Relaxed structures from a DFT study of Cu on Zr's site in ZrO2 (P42/nmc)

They can include metastable forms and reference structures, such as a clean host or a free molecule. Learned potentials proposed many of the starting structures, and made any amorphous part.

A periodic cell (CuO40Zr19, charge +6, atomic moments summing to 0.9 μB), relaxed in r2SCAN:
60
Lattice="3.6008 7.2017 -5.2272 3.6008 7.2017 5.2272 7.2017 -3.6008 -5.2272" pbc="T T T"
O 9.785 2.722 -7.905
O 9.937 6.212 -7.86
O 8.05 4.507 -7.665
Zr 9.831 4.465 -6.557
Zr 6.262 4.337 -6.536
O 6.022 6.287 -5.567
O 6.159 2.646 -5.263
O 10.151 2.855 -5.264
O 13.37 10.02 -5.349
O 10.052 6.15 -5.192
O 8.038 4.471 -5.127
O 8.073 7.968 -5.126
O 8.214 0.998 -5.031
O 11.917 7.952 -5.02
O 6.242 6.233 -4.117
Zr 4.172 6.34 -3.957
Zr 8.118 9.814 -3.98
Zr 8.09 -0.818 -3.891
Zr 8.112 2.768 -3.85
Zr 8.36 6.236 -3.889
Zr 11.624 9.906 -3.922
Zr 4.574 -0.953 -3.708
Zr 4.65 2.889 -3.673
Zr 11.682 6.416 -3.642
O 2.758 2.701 -2.79
O 9.861 2.675 -2.663
O 6.288 9.828 -2.748
O 9.88 9.899 -2.7
O 6.405 2.821 -2.638
O 9.953 6.4 -2.573
O 4.641 0.948 -2.458
O 8.174 4.595 -2.491
O 8.115 8.077 -2.513
O 8.062 0.882 -2.426
O 4.535 4.614 -2.442
O 4.506 7.971 -2.428
O 11.735 8.129 -2.37
O 8.071 11.716 -2.422
Cu 6.309 8.048 -2.184
Zr 2.779 1.019 -1.399
O 6.401 6.428 -1.427
Zr 6.367 4.5 -1.255
Zr 9.971 8.171 -1.294
Zr 6.25 11.849 -1.33
Zr 6.363 0.806 -1.211
Zr 2.808 4.627 -1.174
Zr 9.875 4.669 -1.183
O 2.807 2.753 -0.173
O 6.32 8.737 -0.156
O 6.357 2.532 -0.051
O 9.712 6.553 0.005
O 0.736 1.045 0.222
O 4.693 4.551 0.226
O 7.949 4.601 0.232
O 7.755 11.565 0.185
O 7.498 8.237 0.345
O 5.181 8.191 0.386
Zr 4.451 6.208 1.535
O 6.316 6.375 2.407
O 4.438 8.134 2.839

A periodic cell (CuO40Zr19, charge +7, atomic moments summing to 1.7 μB), relaxed in r2SCAN:
60
Lattice="3.6008 7.2017 -5.2272 3.6008 7.2017 5.2272 7.2017 -3.6008 -5.2272" pbc="T T T"
O 9.922 2.87 -7.939
O 10.04 6.032 -7.89
O 7.999 4.477 -7.664
Zr 6.188 4.361 -6.594
Zr 9.656 4.448 -6.474
O 6.147 6.296 -5.55
O 6.256 2.673 -5.384
O 13.358 9.954 -5.374
O 10.085 2.762 -5.314
O 10.105 6.154 -5.257
O 8.197 0.966 -5.096
O 8.086 4.488 -5.091
O 8.144 7.961 -5.112
O 11.71 8.157 -5.063
Zr 4.229 6.207 -4.063
O 6.314 6.273 -4.103
Zr 8.135 -0.819 -3.999
Zr 8.079 9.746 -3.95
Zr 4.547 2.694 -3.929
Zr 8.107 2.702 -3.908
Zr 8.434 6.237 -3.87
Zr 11.627 9.975 -3.902
Zr 11.836 6.556 -3.809
O 6.331 2.706 -2.766
O 6.268 9.658 -2.751
O 9.85 9.865 -2.782
O 2.823 2.712 -2.705
O 9.788 2.699 -2.687
O 10.08 6.322 -2.611
O 4.644 0.817 -2.474
O 8.072 0.816 -2.491
O 4.592 4.656 -2.474
O 8.146 7.958 -2.455
O 8.025 4.708 -2.414
O 11.812 8.212 -2.444
O 7.972 11.577 -2.435
O 5.066 7.387 -1.649
Zr 6.406 0.744 -1.255
Zr 2.926 0.989 -1.343
Zr 6.285 4.221 -1.325
Zr 2.821 4.566 -1.268
Zr 9.989 8.098 -1.292
Cu 6.995 8.769 -1.301
Zr 6.176 11.728 -1.28
Zr 9.767 4.621 -1.152
O 5.634 6.679 -0.787
O 6.313 2.565 -0.163
O 6.099 9.852 -0.176
O 2.764 2.701 -0.14
O 9.864 6.411 -0.026
O 7.927 8.103 0.142
O 7.947 11.626 0.123
O 4.644 4.446 0.161
O 7.898 4.64 0.172
O 0.747 0.925 0.39
Zr 4.37 6.005 1.501
Zr 8.21 6.288 1.466
O 4.495 8.082 1.615
O 6.284 6.241 2.323
O 4.522 8.006 3.076

A periodic cell (CuO40Zr19, charge +7, atomic moments summing to 3.6 μB), relaxed in r2SCAN:
60
Lattice="3.6008 7.2017 -5.2272 3.6008 7.2017 5.2272 7.2017 -3.6008 -5.2272" pbc="T T T"
O 9.947 2.896 -7.945
O 10.061 6.022 -7.872
O 8 4.457 -7.646
Zr 6.178 4.364 -6.579
Zr 9.654 4.432 -6.464
O 6.123 6.334 -5.529
O 6.137 2.603 -5.407
O 13.362 9.945 -5.399
O 10.116 2.763 -5.324
O 10.107 6.138 -5.249
O 8.208 1 -5.144
O 8.048 4.465 -5.085
O 8.158 7.956 -5.135
O 11.707 8.145 -5.09
Zr 4.229 6.255 -4.076
O 6.312 6.356 -4.071
Zr 8.133 -0.762 -4.008
Zr 8.047 9.725 -3.954
Zr 8.11 2.701 -3.893
Zr 4.558 2.782 -3.91
Zr 8.444 6.245 -3.86
Zr 11.646 9.969 -3.937
Zr 11.867 6.538 -3.84
Zr 4.615 -0.973 -3.697
O 6.338 2.759 -2.784
O 6.21 9.735 -2.806
O 9.866 9.873 -2.804
O 2.837 2.712 -2.704
O 9.795 2.7 -2.704
O 10.114 6.303 -2.606
O 4.672 0.818 -2.482
O 8.049 0.861 -2.51
O 4.588 4.64 -2.501
O 8.185 7.972 -2.496
O 11.855 8.214 -2.502
O 8.022 4.738 -2.399
O 7.979 11.568 -2.432
O 5.391 7.375 -1.519
Zr 2.95 0.976 -1.383
Zr 10.071 8.136 -1.42
Cu 6.827 8.624 -1.371
Zr 6.284 4.244 -1.311
Zr 2.848 4.549 -1.263
Zr 6.179 11.716 -1.297
Zr 6.4 0.742 -1.242
Zr 9.763 4.652 -1.144
O 5.701 6.477 -0.647
O 6.323 2.576 -0.177
O 2.727 2.668 -0.167
O 6.183 9.866 -0.116
O 9.712 6.564 -0.029
O 7.973 11.674 0.118
O 4.583 4.384 0.172
O 7.925 4.616 0.187
O 7.732 7.987 0.24
O 0.602 1.002 0.389
Zr 4.379 5.999 1.487
O 4.517 8.066 1.623
O 6.281 6.224 2.38
O 4.525 8.002 3.092

A periodic cell (CuO40Zr19, charge +6, atomic moments summing to 0.9 μB), relaxed in r2SCAN:
60
Lattice="3.6008 7.2017 -5.2272 3.6008 7.2017 5.2272 7.2017 -3.6008 -5.2272" pbc="T T T"
O 9.768 2.779 -7.894
O 9.965 6.204 -7.812
O 8.024 4.571 -7.667
Zr 6.233 4.274 -6.488
Zr 9.775 4.491 -6.517
Zr 9.956 7.958 -6.371
O 5.986 6.283 -5.822
O 13.395 10.044 -5.329
O 6.171 2.599 -5.24
O 10.117 2.862 -5.247
O 8.236 0.972 -5.074
O 8.022 4.473 -5.127
O 10.034 6.146 -5.143
O 8.064 7.933 -5.148
O 11.908 7.961 -5.064
O 6.187 6.179 -4.385
Zr 4.18 6.375 -3.963
Zr 8.166 9.892 -4.013
Zr 8.046 -0.807 -3.875
Zr 11.645 9.944 -3.946
Zr 8.136 2.75 -3.836
Zr 8.217 6.254 -3.772
Zr 4.587 -0.929 -3.692
Zr 4.643 2.886 -3.701
Zr 11.639 6.404 -3.662
O 2.753 2.649 -2.889
O 6.246 9.918 -2.758
O 9.902 2.604 -2.657
O 6.389 2.91 -2.664
O 9.973 9.896 -2.683
O 8.154 8.281 -2.567
O 8.01 0.936 -2.457
O 4.698 0.97 -2.489
O 8.284 4.486 -2.508
O 4.514 4.652 -2.503
O 9.908 6.441 -2.535
O 4.539 7.953 -2.48
O 8.124 11.669 -2.523
O 11.786 8.102 -2.411
Cu 6.354 8.116 -2.324
O 6.713 6.372 -2.059
Zr 2.806 1.048 -1.433
Zr 6.257 11.81 -1.378
Zr 6.384 4.494 -1.318
Zr 10.046 8.164 -1.299
Zr 2.826 4.674 -1.195
Zr 9.913 4.687 -1.18
O 2.966 2.817 -0.242
O 6.326 8.667 -0.244
O 6.344 2.561 -0.065
O 9.751 6.548 0.042
O 4.807 4.697 0.124
O 7.79 11.536 0.093
O 0.843 1.086 0.157
O 7.928 4.65 0.189
O 5.163 8.158 0.273
O 7.497 8.179 0.268
Zr 4.473 6.237 1.525
O 6.326 6.521 2.267
O 4.397 8.162 2.773

A periodic cell (CuO40Zr19, charge +4, atomic moments summing to 0.9 μB), relaxed in r2SCAN:
60
Lattice="3.6008 7.2017 -5.2272 3.6008 7.2017 5.2272 7.2017 -3.6008 -5.2272" pbc="T T T"
O 9.837 2.808 -8.066
O 10.002 6.107 -8.013
O 8.01 4.476 -7.738
Zr 6.261 4.368 -6.636
Zr 9.75 4.487 -6.604
O 6.138 6.319 -5.593
O 6.245 2.624 -5.476
O 10.328 2.843 -5.513
O 13.445 9.886 -5.526
O 10.093 6.212 -5.345
O 8.126 4.469 -5.16
O 8.14 7.987 -5.236
O 8.349 1.075 -5.104
O 11.75 8.149 -5.123
Zr 8.118 -0.726 -4.086
Zr 4.225 6.243 -4.101
O 6.311 6.319 -4.118
Zr 4.567 2.71 -4.035
Zr 11.626 9.942 -3.98
Zr 8.082 2.752 -3.905
Zr 8.437 6.254 -3.947
Zr 11.833 6.578 -3.86
Zr 7.94 9.691 -3.933
O 9.865 2.713 -2.87
O 6.29 2.821 -2.872
O 9.826 9.899 -2.883
O 6.204 9.971 -2.923
O 2.865 2.797 -2.802
O 10.075 6.25 -2.717
O 4.677 0.857 -2.584
O 8.156 7.947 -2.648
O 8.019 0.933 -2.53
O 8.027 4.716 -2.456
O 4.612 4.803 -2.464
O 11.728 8.17 -2.481
O 8.068 11.647 -2.475
O 4.75 7.893 -1.704
Zr 2.976 0.958 -1.468
Zr 9.812 8.108 -1.484
Zr 6.231 11.635 -1.433
Zr 6.386 0.82 -1.316
Zr 6.273 4.393 -1.303
Zr 2.811 4.57 -1.315
Zr 9.82 4.585 -1.204
Cu 6.262 8.038 -0.708
O 2.654 2.62 -0.28
O 6.378 2.631 -0.275
O 6.107 9.821 -0.253
O 6.21 6.251 -0.229
O 9.829 6.496 -0.163
O 4.498 4.298 0.125
O 8.112 4.53 0.15
O 7.883 8.108 0.126
O 7.971 11.628 0.096
O 0.614 0.966 0.378
Zr 4.501 5.988 1.326
Zr 8.123 6.275 1.309
O 4.615 8.09 1.558
O 6.327 6.289 2.438
O 4.567 8.072 3.042

A periodic cell (CuO40Zr19, charge +4, atomic moments summing to 2.7 μB), relaxed in r2SCAN:
60
Lattice="3.6008 7.2017 -5.2272 3.6008 7.2017 5.2272 7.2017 -3.6008 -5.2272" pbc="T T T"
O 9.797 2.758 -8.051
O 7.995 4.455 -7.732
Zr 9.761 4.494 -6.651
Zr 6.247 4.371 -6.64
O 6.141 6.309 -5.592
O 6.303 2.657 -5.472
O 10.338 2.874 -5.513
O 13.429 9.881 -5.491
O 10.112 6.189 -5.37
O 8.143 4.473 -5.168
O 8.159 7.981 -5.223
O 11.718 8.149 -5.082
O 8.39 1.064 -5.038
Zr 8.102 -0.757 -4.059
O 6.321 6.288 -4.129
Zr 4.561 2.674 -4.047
Zr 8.443 6.228 -3.977
Zr 4.235 6.265 -4.044
Zr 11.596 9.947 -3.965
Zr 8.075 2.773 -3.888
Zr 7.935 9.692 -3.934
Zr 11.838 6.579 -3.813
O 9.784 9.859 -2.876
O 6.383 -1.065 -2.796
O 6.285 2.795 -2.848
O 9.867 2.784 -2.836
O 6.192 9.786 -2.79
O 2.89 2.832 -2.75
O 10.045 6.27 -2.729
O 4.636 0.852 -2.6
O 8.067 7.901 -2.609
O 8.071 0.916 -2.492
O 8.014 4.715 -2.457
O 8.012 11.635 -2.476
O 4.635 4.851 -2.426
O 11.713 8.158 -2.419
O 4.757 7.76 -2.07
Zr 2.968 0.974 -1.44
Zr 9.77 8.097 -1.443
Zr 6.39 0.813 -1.331
Zr 6.268 4.42 -1.283
Zr 2.802 4.603 -1.311
Zr 6.235 11.62 -1.339
Zr 9.805 4.556 -1.214
Cu 6.424 8.142 -1.169
O 6.355 2.635 -0.271
O 2.674 2.612 -0.202
O 6.217 6.379 -0.229
O 9.881 6.458 -0.175
O 6.087 9.783 -0.165
O 8.027 8.152 0.035
O 4.506 4.318 0.146
O 7.962 11.624 0.122
O 8.079 4.547 0.152
O 0.636 0.95 0.372
Zr 8.046 6.348 1.227
Zr 4.489 6.024 1.322
O 4.647 8.108 1.588
O 6.306 6.273 2.438
O 4.572 8.127 3.06

A periodic cell (CuO40Zr19, atomic moments summing to 0.9 μB), relaxed in r2SCAN:
60
Lattice="3.6008 7.2017 -5.2272 3.6008 7.2017 5.2272 7.2017 -3.6008 -5.2272" pbc="T T T"
O 9.925 2.749 -8.114
O 8.077 4.459 -7.575
Zr 6.299 4.474 -6.579
Zr 9.889 4.508 -6.45
O 9.858 2.616 -5.508
O 6.346 2.745 -5.493
O 6.278 6.207 -5.459
O 9.828 6.377 -5.475
O 13.515 9.88 -5.496
O 8.034 0.871 -4.955
O 4.363 4.407 -4.98
O 11.822 8.038 -4.975
O 8.175 4.499 -4.934
O 8.011 8.109 -4.901
Zr 4.467 6.223 -3.958
Zr 8.04 -0.932 -3.913
Zr 4.56 2.607 -3.941
Zr 8.104 2.667 -3.944
Zr 8.151 6.303 -3.901
Zr 11.701 6.259 -3.917
Zr 8.133 9.922 -3.931
Zr 11.72 9.857 -3.918
O 2.732 2.721 -2.98
O 6.304 9.927 -2.956
O 6.272 -0.962 -2.858
O 6.322 2.68 -2.868
O 9.877 2.712 -2.873
O 9.915 6.373 -2.855
O 6.289 6.509 -2.853
O 9.908 9.84 -2.889
O 8.095 0.851 -2.357
O 4.567 4.575 -2.379
O 11.742 8.13 -2.355
O 8.094 11.668 -2.366
O 4.483 0.889 -2.295
O 8.072 4.594 -2.346
O 8.099 8.141 -2.247
O 4.503 8.205 -2.224
Cu 6.3 8.101 -1.723
Zr 2.731 4.487 -1.371
Zr 6.308 0.917 -1.334
Zr 9.886 4.436 -1.319
Zr 6.296 11.541 -1.3
Zr 2.695 0.858 -1.229
Zr 6.313 4.587 -1.234
Zr 9.926 8.057 -1.237
O 6.309 9.603 -0.436
O 2.723 2.728 -0.329
O 6.322 2.677 -0.262
O 9.993 6.191 -0.269
O 6.314 6.449 -0.267
O 0.992 0.854 0.336
O 4.599 4.527 0.252
O 8.044 4.495 0.269
O 8.456 8.04 0.393
O 4.158 8.093 0.407
Zr 4.473 6.324 1.31
Zr 8.071 6.289 1.318
O 6.281 6.297 2.358
O 4.514 8.119 2.937

A periodic cell (CuO40Zr19, charge -2, atomic moments summing to 1 μB), relaxed in r2SCAN:
60
Lattice="3.6008 7.2017 -5.2272 3.6008 7.2017 5.2272 7.2017 -3.6008 -5.2272" pbc="T T T"
O 9.925 2.703 -8.145
O 8.132 4.52 -7.578
Zr 6.353 4.497 -6.538
Zr 9.959 4.533 -6.516
O 9.842 2.68 -5.555
O 6.395 2.717 -5.549
O 6.327 6.279 -5.476
O 9.846 6.371 -5.541
O 13.552 9.847 -5.526
O 11.731 8.086 -4.967
O 8.103 0.88 -4.944
O 4.524 4.457 -4.942
O 8.137 4.523 -4.933
O 8.073 8.131 -4.937
Zr 4.501 2.629 -3.958
Zr 8.092 -0.933 -3.933
Zr 8.122 2.693 -3.94
Zr 4.53 6.261 -3.91
Zr 8.148 6.319 -3.917
Zr 11.761 6.274 -3.947
Zr 8.127 9.925 -3.909
Zr 11.731 9.883 -3.928
O 6.316 10.045 -2.953
O 6.312 -0.874 -2.911
O 2.728 2.726 -2.888
O 6.309 2.674 -2.928
O 9.931 2.757 -2.93
O 6.332 6.281 -2.88
O 9.933 6.316 -2.912
O 9.938 9.941 -2.923
O 11.722 8.121 -2.355
O 4.492 0.922 -2.321
O 8.127 0.941 -2.327
O 4.526 4.541 -2.319
O 8.112 4.512 -2.323
O 4.51 8.135 -2.331
O 8.145 8.143 -2.332
O 8.139 11.71 -2.317
Cu 6.328 8.098 -1.771
Zr 6.323 0.958 -1.351
Zr 2.717 0.881 -1.264
Zr 9.926 4.422 -1.336
Zr 2.703 4.494 -1.313
Zr 6.316 4.626 -1.26
Zr 9.898 8.062 -1.287
Zr 6.329 11.552 -1.279
O 2.702 2.7 -0.295
O 6.32 2.736 -0.296
O 10.018 6.226 -0.324
O 6.324 9.797 -0.258
O 6.337 6.311 -0.159
O 0.965 0.854 0.293
O 4.489 4.521 0.279
O 8.177 4.483 0.264
O 4.238 8.102 0.361
O 8.418 8.06 0.361
Zr 4.557 6.329 1.297
Zr 8.076 6.289 1.289
O 6.324 6.316 2.398
O 4.552 8.118 2.902

A periodic cell (CuO40Zr19, charge -2, atomic moments summing to 1 μB), relaxed in r2SCAN:
60
Lattice="3.6008 7.2017 -5.2272 3.6008 7.2017 5.2272 7.2017 -3.6008 -5.2272" pbc="T T T"
O 9.905 2.704 -8.12
O 8.125 4.493 -7.571
Zr 6.358 4.5 -6.533
Zr 9.992 4.516 -6.542
O 6.354 2.721 -5.528
O 9.857 2.678 -5.528
O 6.313 6.306 -5.533
O 9.881 6.345 -5.531
O 13.497 9.882 -5.502
O 11.713 8.096 -4.95
O 8.097 0.882 -4.935
O 4.482 4.49 -4.948
O 8.109 4.515 -4.936
O 8.083 8.119 -4.928
Zr 8.113 -0.922 -3.912
Zr 4.487 2.695 -3.933
Zr 8.103 2.697 -3.922
Zr 4.509 6.289 -3.899
Zr 8.092 6.314 -3.909
Zr 11.687 6.292 -3.945
Zr 8.094 9.911 -3.899
Zr 11.703 9.898 -3.922
O 6.301 6.046 -2.986
O 6.302 10.158 -2.988
O 6.318 -0.919 -2.896
O 2.68 2.678 -2.919
O 6.286 2.71 -2.908
O 9.922 2.692 -2.909
O 9.89 6.324 -2.896
O 9.9 9.892 -2.892
O 4.499 0.91 -2.312
O 8.081 0.958 -2.315
O 8.128 4.449 -2.317
O 4.452 4.469 -2.313
O 4.564 8.096 -2.325
O 8.035 8.106 -2.311
O 11.682 8.111 -2.342
O 8.156 11.734 -2.314
Zr 2.703 0.899 -1.312
Zr 6.304 0.948 -1.31
Zr 9.905 4.448 -1.31
Zr 2.648 4.5 -1.307
Zr 6.286 4.574 -1.312
Cu 6.305 8.1 -1.268
Zr 9.818 8.084 -1.31
Zr 6.322 11.625 -1.312
O 2.695 2.692 -0.307
O 6.315 2.716 -0.273
O 9.932 6.252 -0.303
O 6.313 6.353 -0.305
O 6.304 9.844 -0.308
O 0.922 0.878 0.291
O 4.524 4.509 0.279
O 8.097 4.499 0.276
O 4.269 8.099 0.36
O 8.348 8.1 0.369
Zr 4.52 6.303 1.293
Zr 8.12 6.304 1.283
O 6.325 6.324 2.31
O 4.507 8.095 2.911

A periodic cell (CuO40Zr19, charge -3), relaxed in r2SCAN:
60
Lattice="3.6008 7.2017 -5.2272 3.6008 7.2017 5.2272 7.2017 -3.6008 -5.2272" pbc="T T T"
O 9.881 2.669 -8.139
O 8.141 4.555 -7.562
Zr 9.999 4.533 -6.559
Zr 6.353 4.503 -6.517
O 6.386 2.695 -5.565
O 9.786 2.717 -5.566
O 9.828 6.345 -5.554
O 6.298 6.327 -5.508
O 13.515 9.839 -5.513
O 8.074 8.135 -4.987
O 8.123 0.874 -4.904
O 4.564 4.476 -4.939
O 8.043 4.531 -4.913
O 11.585 8.117 -4.926
Zr 8.101 -0.962 -3.921
Zr 4.42 2.669 -3.936
Zr 8.08 2.697 -3.922
Zr 4.495 6.288 -3.917
Zr 8.086 6.342 -3.935
Zr 11.704 6.283 -3.95
Zr 8.065 9.901 -3.892
Zr 11.689 9.899 -3.916
O 6.289 6.093 -2.967
O 6.277 10.162 -2.954
O 6.308 -0.809 -2.915
O 6.249 2.704 -2.929
O 9.909 2.768 -2.939
O 9.868 6.27 -2.913
O 9.9 10.012 -2.917
O 2.656 2.702 -2.837
O 4.482 8.128 -2.435
O 8.113 8.169 -2.435
O 4.462 0.935 -2.341
O 8.086 1.033 -2.274
O 8.079 4.444 -2.286
O 4.434 4.494 -2.303
O 11.645 8.113 -2.326
O 8.129 11.77 -2.296
Cu 6.312 7.845 -1.463
Zr 2.683 0.898 -1.31
Zr 6.285 0.963 -1.329
Zr 9.889 4.43 -1.33
Zr 2.621 4.503 -1.27
Zr 6.249 4.585 -1.304
Zr 9.791 8.072 -1.319
Zr 6.311 11.588 -1.298
O 2.664 2.674 -0.267
O 6.252 2.762 -0.287
O 9.936 6.257 -0.325
O 6.308 6.261 -0.16
O 6.262 9.947 -0.15
O 0.886 0.864 0.236
O 4.4 4.526 0.291
O 8.183 4.483 0.294
O 4.255 8.104 0.337
O 8.315 8.101 0.34
Zr 4.533 6.317 1.307
Zr 8.083 6.306 1.284
O 6.314 6.33 2.373
O 4.508 8.106 2.882

A periodic cell (CuO40Zr19, charge +5), relaxed in r2SCAN:
60
Lattice="3.6008 7.2017 -5.2272 3.6008 7.2017 5.2272 7.2017 -3.6008 -5.2272" pbc="T T T"
O 9.755 2.778 -7.92
O 9.97 6.217 -7.846
O 8.034 4.593 -7.662
Zr 6.261 4.278 -6.507
Zr 9.805 4.496 -6.536
Zr 9.956 7.946 -6.368
O 5.984 6.273 -5.842
O 13.405 10.049 -5.353
O 6.191 2.607 -5.278
O 10.091 2.841 -5.287
O 10.03 6.159 -5.174
O 8.224 0.958 -5.05
O 8.047 4.481 -5.116
O 8.046 7.937 -5.095
O 11.912 7.977 -5.039
O 6.179 6.131 -4.399
Zr 4.176 6.37 -3.962
Zr 8.158 9.899 -3.992
Zr 11.651 9.947 -3.965
Zr 8.064 -0.806 -3.871
Zr 8.135 2.75 -3.854
Zr 8.207 6.255 -3.763
Zr 4.586 -0.887 -3.726
Zr 4.611 2.837 -3.748
Zr 11.667 6.359 -3.699
O 2.752 2.679 -2.83
O 9.917 2.589 -2.699
O 6.365 2.911 -2.718
O 6.254 9.922 -2.738
O 9.979 9.905 -2.718
O 9.921 6.422 -2.572
O 8.281 4.462 -2.487
O 4.503 4.655 -2.495
O 4.542 7.937 -2.459
O 8.161 8.282 -2.536
O 8.142 11.678 -2.517
O 8.016 0.946 -2.426
O 4.688 0.961 -2.421
O 11.77 8.097 -2.392
Cu 6.36 8.111 -2.286
O 6.714 6.354 -2.087
Zr 2.806 1.056 -1.401
Zr 6.275 11.81 -1.387
Zr 6.366 4.469 -1.347
Zr 10.021 8.153 -1.313
Zr 2.8 4.647 -1.228
Zr 9.92 4.691 -1.179
O 2.951 2.822 -0.207
O 6.313 8.716 -0.235
O 6.333 2.561 -0.09
O 9.771 6.527 0.012
O 4.82 4.695 0.132
O 7.779 11.54 0.103
O 0.857 1.073 0.196
O 7.905 4.658 0.191
O 5.09 8.192 0.343
O 7.554 8.224 0.339
Zr 4.478 6.273 1.477
O 6.326 6.526 2.249
O 4.413 8.158 2.838

A periodic cell (CuO40Zr19, charge +5, atomic moments summing to 1.9 μB), relaxed in r2SCAN:
60
Lattice="3.6008 7.2017 -5.2272 3.6008 7.2017 5.2272 7.2017 -3.6008 -5.2272" pbc="T T T"
O 9.723 2.736 -7.911
O 9.973 6.242 -7.837
O 8.054 4.616 -7.648
Zr 9.825 4.495 -6.559
Zr 6.281 4.29 -6.491
Zr 9.944 7.931 -6.359
O 5.956 6.294 -5.793
O 13.4 10.052 -5.351
O 6.18 2.598 -5.273
O 10.115 2.868 -5.281
O 10.042 6.133 -5.163
O 8.008 4.489 -5.095
O 8.05 7.909 -5.131
O 11.918 7.959 -5.051
O 8.264 0.969 -5.048
O 6.165 6.204 -4.346
Zr 4.149 6.38 -3.955
Zr 8.159 9.891 -3.989
Zr 11.65 9.922 -3.983
Zr 8.069 -0.771 -3.871
Zr 8.133 2.751 -3.846
Zr 4.599 -0.905 -3.71
Zr 4.623 2.878 -3.732
Zr 8.205 6.234 -3.746
Zr 11.643 6.375 -3.674
O 2.748 2.661 -2.873
O 6.25 9.989 -2.765
O 9.922 2.554 -2.714
O 6.367 2.931 -2.713
O 10.003 9.943 -2.706
O 8.202 8.281 -2.58
O 4.69 0.976 -2.467
O 8.314 4.428 -2.483
O 4.501 4.662 -2.498
O 9.906 6.4 -2.549
O 4.472 7.93 -2.463
O 8.168 11.687 -2.507
O 7.987 0.972 -2.425
O 11.746 8.069 -2.396
Cu 6.332 8.101 -2.191
O 6.759 6.301 -2.039
Zr 2.817 1.048 -1.419
Zr 9.975 8.172 -1.355
Zr 6.273 11.794 -1.416
Zr 6.377 4.464 -1.333
Zr 2.799 4.667 -1.207
Zr 9.921 4.709 -1.157
O 6.325 8.659 -0.313
O 2.98 2.814 -0.241
O 6.33 2.538 -0.072
O 9.752 6.562 0.02
O 4.815 4.691 0.131
O 7.773 11.537 0.097
O 0.84 1.102 0.192
O 7.916 4.647 0.201
O 5.136 8.18 0.295
O 7.538 8.219 0.274
Zr 4.483 6.245 1.497
O 6.337 6.528 2.269
O 4.408 8.148 2.804

A periodic cell (CuO40Zr19, charge +6, atomic moments summing to 0.9 μB), relaxed in r2SCAN:
60
Lattice="3.6008 7.2017 -5.2272 3.6008 7.2017 5.2272 7.2017 -3.6008 -5.2272" pbc="T T T"
O 9.878 2.832 -7.946
O 10.057 6.044 -7.898
O 8.026 4.49 -7.646
Zr 6.211 4.363 -6.595
Zr 9.727 4.435 -6.476
O 6.177 6.293 -5.568
O 6.259 2.679 -5.397
O 13.381 9.966 -5.366
O 10.035 2.722 -5.306
O 10.125 6.173 -5.269
O 8.171 0.949 -5.08
O 4.37 4.456 -5.095
O 8.133 4.487 -5.08
O 8.161 7.974 -5.11
O 11.725 8.178 -5.054
O 6.332 6.27 -4.105
Zr 8.143 -0.819 -3.981
Zr 4.25 6.236 -4.006
Zr 4.554 2.722 -3.937
Zr 8.129 2.702 -3.909
Zr 8.446 6.234 -3.885
Zr 8.075 9.748 -3.942
Zr 11.631 9.991 -3.902
Zr 11.837 6.564 -3.813
O 6.338 2.741 -2.782
O 9.852 9.86 -2.794
O 2.818 2.693 -2.715
O 9.82 2.709 -2.697
O 6.276 9.664 -2.744
O 10.075 6.325 -2.62
O 4.664 0.825 -2.473
O 8.096 0.838 -2.473
O 4.558 4.607 -2.483
O 8.035 4.716 -2.407
O 8.125 7.937 -2.447
O 11.792 8.189 -2.433
O 8.003 11.605 -2.445
O 4.87 7.318 -1.679
Zr 2.936 0.983 -1.353
Zr 6.426 0.782 -1.252
Zr 6.273 4.294 -1.327
Zr 2.796 4.547 -1.27
Zr 9.965 8.093 -1.289
Cu 6.934 8.707 -1.292
Zr 6.22 11.752 -1.272
Zr 9.767 4.611 -1.154
O 5.515 6.57 -0.761
O 6.323 2.6 -0.188
O 6.112 9.864 -0.175
O 2.745 2.681 -0.147
O 9.865 6.4 -0.037
O 7.928 8.1 0.144
O 4.603 4.401 0.161
O 7.9 4.645 0.183
O 0.754 0.928 0.416
Zr 4.408 6.025 1.439
Zr 8.227 6.289 1.461
O 4.482 8.094 1.621
O 6.302 6.264 2.311
O 4.522 8.023 3.093

A periodic cell (CuO40Zr19, charge +6, atomic moments summing to 2.7 μB), relaxed in r2SCAN:
60
Lattice="3.6008 7.2017 -5.2272 3.6008 7.2017 5.2272 7.2017 -3.6008 -5.2272" pbc="T T T"
O 9.916 2.907 -7.97
O 10.033 6.038 -7.919
O 7.983 4.476 -7.648
Zr 6.184 4.362 -6.595
Zr 9.649 4.455 -6.491
O 6.164 6.289 -5.543
O 6.252 2.672 -5.414
O 10.123 2.775 -5.354
O 13.369 9.94 -5.396
O 10.11 6.168 -5.281
O 8.196 0.987 -5.082
O 8.1 4.482 -5.08
O 8.136 7.967 -5.116
O 11.692 8.178 -5.05
Zr 4.234 6.209 -4.067
O 6.32 6.278 -4.086
Zr 8.126 -0.81 -4.017
Zr 4.514 2.652 -3.978
Zr 8.082 2.709 -3.901
Zr 8.445 6.245 -3.876
Zr 8.038 9.734 -3.943
Zr 11.616 9.99 -3.904
Zr 11.844 6.572 -3.81
O 6.3 2.742 -2.795
O 6.216 9.725 -2.79
O 9.831 9.867 -2.806
O 2.832 2.724 -2.706
O 9.786 2.702 -2.717
O 10.083 6.312 -2.628
O 4.633 0.816 -2.453
O 8.046 0.847 -2.477
O 8.155 7.952 -2.499
O 4.576 4.72 -2.443
O 8.018 4.716 -2.402
O 11.806 8.221 -2.437
O 7.971 11.594 -2.423
O 5.394 7.401 -1.432
Zr 2.907 0.98 -1.345
Zr 6.26 4.245 -1.324
Zr 2.815 4.567 -1.267
Zr 9.942 8.089 -1.312
Cu 6.833 8.633 -1.33
Zr 6.169 11.7 -1.283
Zr 6.389 0.768 -1.249
Zr 9.77 4.602 -1.164
O 5.78 6.51 -0.586
O 6.304 2.583 -0.188
O 2.726 2.688 -0.171
O 9.878 6.389 -0.068
O 6.13 9.888 -0.12
O 7.964 11.628 0.13
O 4.581 4.388 0.189
O 7.908 4.629 0.181
O 7.998 8.069 0.181
O 0.76 0.918 0.386
Zr 8.207 6.316 1.429
Zr 4.375 6.009 1.474
O 4.488 8.089 1.587
O 6.283 6.252 2.314
O 4.517 8.014 3.051
